Relaxed structures: CoCu6

In CoCu6, every Co atom was replaced by Ni, Rh, Ir or Pt. Each began in the structure of CoCu6, and the atoms and the lattice relaxed within its symmetry.

CoCu6 (Fmmm), spin-polarized, unstable to distortion according to a learned potential, relaxed in PBEsol (VASP):
{"group": "Fmmm", "cell": {"a": 2.709, "b": 4.058, "c": 28.675}, "sites": [["Co", "4a", 0, 0, 0], ["Cu", "8i", 0, 0, 0.1427], ["Cu", "8i", 0, 0, 0.2858], ["Cu", "8i", 0, 0, 0.429]]}

NiCu6 (Fmmm), unstable to distortion according to a learned potential, relaxed in PBEsol (VASP) (doubtful: two programs disagree under PBEsol):
{"group": "Fmmm", "cell": {"a": 2.687, "b": 4.089, "c": 28.628}, "sites": [["Cu", "8i", 0, 0, 0.1421], ["Cu", "8i", 0, 0, 0.286], ["Cu", "8i", 0, 0, 0.4299], ["Ni", "4a", 0, 0, 0]]}

RhCu6 (Fmmm), unstable to distortion according to a learned potential, relaxed in PBEsol (VASP):
{"group": "Fmmm", "cell": {"a": 2.67, "b": 4.256, "c": 29.317}, "sites": [["Cu", "8i", 0, 0, 0.1447], ["Cu", "8i", 0, 0, 0.2851], ["Cu", "8i", 0, 0, 0.4253], ["Rh", "4a", 0, 0, 0]]}

IrCu6 (Fmmm), unstable to distortion according to a learned potential, relaxed in PBEsol (VASP):
{"group": "Fmmm", "cell": {"a": 2.666, "b": 4.314, "c": 29.455}, "sites": [["Cu", "8i", 0, 0, 0.1451], ["Cu", "8i", 0, 0, 0.285], ["Cu", "8i", 0, 0, 0.4244], ["Ir", "4a", 0, 0, 0]]}

PtCu6 (Fmmm), unstable to distortion according to a learned potential, relaxed in PBEsol (VASP):
{"group": "Fmmm", "cell": {"a": 2.694, "b": 4.333, "c": 29.332}, "sites": [["Cu", "8i", 0, 0, 0.1453], ["Cu", "8i", 0, 0, 0.2849], ["Cu", "8i", 0, 0, 0.424], ["Pt", "4a", 0, 0, 0]]}

PtCu6 (Fmmm), held on the lattice of CoCu6, relaxed in r2SCAN (our DFT code):
{"group": "Fmmm", "cell": {"a": 2.779, "b": 4.039, "c": 28.497}, "sites": [["Cu", "8i", 0, 0, 0.1459], ["Cu", "8i", 0, 0, 0.2847], ["Cu", "8i", 0, 0, 0.4231], ["Pt", "4a", 0, 0, 0]]}

PtCu6 (Fmmm), held on the lattice of CoCu6, relaxed in PBEsol (VASP):
{"group": "Fmmm", "cell": {"a": 2.709, "b": 4.058, "c": 28.675}, "sites": [["Cu", "8i", 0, 0, 0.1458], ["Cu", "8i", 0, 0, 0.2847], ["Cu", "8i", 0, 0, 0.4233], ["Pt", "4a", 0, 0, 0]]}
